Relaxed structures: Mn3Fe3Pt2Ni2

In Mn3Fe3Pt2Ni2, every Fe atom was replaced by Co, Ru or Pd. Each began in the structure of Mn3Fe3Pt2Ni2, and the atoms and the lattice relaxed within its symmetry.

Mn3Fe3Pt2Ni2 (P4mm), spin-polarized, relaxed in HSE06 (our DFT code) (doubtful):
{"group": "P4mm", "cell": {"a": 3.025, "c": 15.024}, "sites": [["Fe", "1a", 0, 0, 0.6932], ["Fe", "1a", 0, 0, 0.9049], ["Fe", "1b", 0.5, 0.5, 0.9844], ["Mn", "1a", 0, 0, 0.0929], ["Mn", "1a", 0, 0, 0.311], ["Mn", "1a", 0, 0, 0.5048], ["Ni", "1b", 0.5, 0.5, 0.4087], ["Ni", "1b", 0.5, 0.5, 0.6048], ["Pt", "1b", 0.5, 0.5, 0.2019], ["Pt", "1b", 0.5, 0.5, 0.7933]]}

Mn3Pd3Pt2Ni2 (P4mm), spin-polarized, relaxed in r2SCAN (VASP):
{"group": "P4mm", "cell": {"a": 2.842, "c": 17.376}, "sites": [["Mn", "1a", 0, 0, 0.1111], ["Mn", "1a", 0, 0, 0.3196], ["Mn", "1a", 0, 0, 0.496], ["Ni", "1b", 0.5, 0.5, 0.4093], ["Ni", "1b", 0.5, 0.5, 0.5794], ["Pd", "1a", 0, 0, 0.6759], ["Pd", "1a", 0, 0, 0.8963], ["Pd", "1b", 0.5, 0.5, 0.0092], ["Pt", "1b", 0.5, 0.5, 0.2164], ["Pt", "1b", 0.5, 0.5, 0.7867]]}

Mn3Pd3Pt2Ni2 (P4mm), spin-polarized, relaxed in HSE06 (our DFT code) (doubtful):
{"group": "P4mm", "cell": {"a": 2.984, "c": 16.18}, "sites": [["Mn", "1a", 0, 0, 0.1074], ["Mn", "1a", 0, 0, 0.3158], ["Mn", "1a", 0, 0, 0.498], ["Ni", "1b", 0.5, 0.5, 0.4078], ["Ni", "1b", 0.5, 0.5, 0.5885], ["Pd", "1a", 0, 0, 0.6793], ["Pd", "1a", 0, 0, 0.8933], ["Pd", "1b", 0.5, 0.5, 0.0079], ["Pt", "1b", 0.5, 0.5, 0.2132], ["Pt", "1b", 0.5, 0.5, 0.7889]]}

Mn3Ru3Pt2Ni2 (P4mm), held on the lattice of Mn3Fe3Pt2Ni2, spin-polarized, relaxed in PBEsol (our DFT code):
{"group": "P4mm", "cell": {"a": 2.719, "c": 16.545}, "sites": [["Mn", "1a", 0, 0, 0.1077], ["Mn", "1a", 0, 0, 0.3206], ["Mn", "1a", 0, 0, 0.4969], ["Ni", "1b", 0.5, 0.5, 0.411], ["Ni", "1b", 0.5, 0.5, 0.5795], ["Pt", "1b", 0.5, 0.5, 0.2135], ["Pt", "1b", 0.5, 0.5, 0.7868], ["Ru", "1a", 0, 0, 0.6751], ["Ru", "1a", 0, 0, 0.9022], ["Ru", "1b", 0.5, 0.5, 0.0067]]}
